Orthorhombic Hf2TiWSi8 from first principles

The starting structure is that of TiSi2 (Fddd), with 1/2 of the Ti replaced by Hf and 1/4 of the Ti replaced by W in one ordered arrangement.

Structure relaxed by PBE in the program VASP. Relaxed separately: the machine-learned potential PET-OMAD-S.

Computing times, on virtual CPUs of a shared server
Method | k-points | One run
PBE (VASP) | 5×5×6 | 3.3 min on 1 CPU
r2SCAN (VASP) | 5×5×6 | 3.9 min on 2 CPUs
PET-OMAD-S | n/a | under 1 s on 1 CPU
One run is the wall time to compute the 12-atom cell from scratch, at fixed geometry with those k-points, plus any analysis of its bands, orbitals and charges, which differs between methods.

The density of states is a broadened average over interpolated bands, and can be 20% or more from the value at the Fermi level itself. The k-mesh alone can make changes of about 3% in the density of states, so its trend here is hardly resolved.

The crystal is orthorhombic (C222). Its primitive cell in extended XYZ format, in Å:
12
Lattice="0 4.2161 -4.3623 0 4.2161 4.3623 4.8916 0 0" pbc="T T T"
Si 1.238 3.419 -2.169
Si 1.238 5.013 2.169
Si 0 1.296 0
Si 0 7.136 0
Si 3.653 3.419 2.169
Si 3.653 5.013 -2.169
Si 2.446 5.548 0
Si 2.446 2.885 0
Ti 2.446 0 0
Hf 1.212 2.108 2.181
Hf 3.68 2.108 -2.181
W 0 4.216 0

Property | Method and value
Formation energy (eV/atom) | PBE gives −0.442, PET-OMAD-S gives −0.549
Volume per atom (Å³) | PBE gives 14.99, PET-OMAD-S gives 14.64
Bulk modulus (GPa) | PET-OMAD-S gives 153
Density of states within 0.4 eV of E_F (states/eV per atom) | PBE gives 0.31

It has no band gap in PBE.

At 0 K, PET-OMAD-S finds no imaginary vibration in a supercell of 24 atoms.